Relaxed structures: CoNiSi4

A uniaxial stress strained CoNiSi4 along [1-100]. Positive strain is tensile. Indices refer to the conventional cell of the ordered crystal (R-3m). On the cubic axes of the simpler crystal in which Co and Ni aren't told apart, [1-100] is of the type <211>. The atoms and the rest of the lattice relaxed, so that the only stress is the imposed one.

CoNiSi4 (R-3m), -0.5% uniaxial strain along [1-100], relaxed in PBEsol (VASP):
{"group": "C2/m", "cell": {"a": 6.496, "b": 3.778, "c": 12.556, "beta": 100.1}, "sites": [["Co", "4i", 0.1245, 0, 0.374], ["Ni", "4i", 0.1256, 0.5, 0.8761], ["Si", "4i", 0.0606, 0.5, 0.6827], ["Si", "4i", 0.0635, 0, 0.1923], ["Si", "4i", 0.1873, 0, 0.5605], ["Si", "4i", 0.1882, 0.5, 0.0637]]}

CoNiSi4 (R-3m), +0.5% uniaxial strain along [1-100], relaxed in PBEsol (VASP):
{"group": "C2/m", "cell": {"a": 6.561, "b": 3.762, "c": 12.526, "beta": 99.9}, "sites": [["Co", "4i", 0.1248, 0, 0.374], ["Ni", "4i", 0.1251, 0.5, 0.8761], ["Si", "4i", 0.0611, 0.5, 0.6823], ["Si", "4i", 0.0646, 0, 0.1921], ["Si", "4i", 0.1865, 0, 0.5608], ["Si", "4i", 0.1877, 0.5, 0.064]]}

CoNiSi4 (R-3m), +1% uniaxial strain along [1-100], relaxed in PBEsol (VASP):
{"group": "C2/m", "cell": {"a": 6.594, "b": 3.754, "c": 12.513, "beta": 99.8}, "sites": [["Co", "4i", 0.125, 0, 0.374], ["Ni", "4i", 0.1248, 0.5, 0.8761], ["Si", "4i", 0.0613, 0.5, 0.6822], ["Si", "4i", 0.0652, 0, 0.192], ["Si", "4i", 0.186, 0, 0.5609], ["Si", "4i", 0.1875, 0.5, 0.0641]]}

CoNiSi4 (R-3m), +1% uniaxial strain along [1-100], other dimensions held, relaxed in PBEsol (VASP):
{"group": "C2/m", "cell": {"a": 6.593, "b": 3.769, "c": 12.546, "beta": 100.09}, "sites": [["Co", "4i", 0.1248, 0, 0.374], ["Ni", "4i", 0.1251, 0.5, 0.8761], ["Si", "4i", 0.0615, 0.5, 0.6821], ["Si", "4i", 0.065, 0, 0.192], ["Si", "4i", 0.1861, 0, 0.5609], ["Si", "4i", 0.1873, 0.5, 0.0641]]}
